Crystal record: Li2FeCuO4 (I-4m2)

The starting structure is Materials Project mp-1177950.

The geometry is from PBEsol (VASP, 520 eV cutoff) under symmetry constraints. Single-point runs followed with PBE+U (GPAW; U = 5.0 eV on Cu 3d, U = 4.0 eV on Fe 3d). Values from the machine-learned potential PET-OMat-S follow a separate relaxation.

Computing times, on virtual CPUs of a shared server
Method | k-points | One run
PBEsol (VASP) | 12×12×12 | not given
PBE+U (GPAW) | 12×12×12 | 14 min on 4 CPUs
PET-OMat-S | n/a | under 1 s on 1 CPU
One run is the wall time to compute the 8-atom cell from scratch, at fixed geometry with those k-points, plus any analysis of its bands, orbitals and charges, which differs between methods.

A machine-learned potential finds that this structure, once disturbed, distorts and gains at least 11 meV per atom. The density of states is a broadened average over interpolated bands, and can be 20% or more from the value at the Fermi level itself. PBEsol often misses the gap of magnetic compounds like this one. The spins were started parallel, and another order may lie lower. The k-mesh alone can make changes of about 3% in the density of states, so its trend here is hardly resolved.

The crystal is tetragonal, I-4m2 (No. 119), with a = 4.030 Å, c = 8.284 Å. Its sites are Li 2c (0, 1/2, 1/4), 2a (0, 0, 0); O 4f (1/2, 0, 0.008), 4e (0, 0, 0.278); Fe 2b (0, 0, 1/2); Cu 2d (1/2, 0, 1/4).

Property | Method and value
Formation energy (eV/atom) | PBEsol gives −1.420
Spin moment per atom (μB) | PBEsol gives 0.48, PBE+U gives 0.67
Volume per atom (Å³) | PBEsol gives 8.41, PET-OMat-S gives 8.94
Bulk modulus (GPa) | PET-OMat-S gives 131
Density of states at E_F (states/eV per atom) | PBEsol gives 0.56, PBE+U gives 0.18

It has no band gap in PBEsol, and the states at the Fermi level are mainly Fe d, O p and Cu d.

At 0 K, PET-OMat-S finds it unstable, with imaginary vibration in a supercell of 64 atoms (down to 233i cm⁻¹).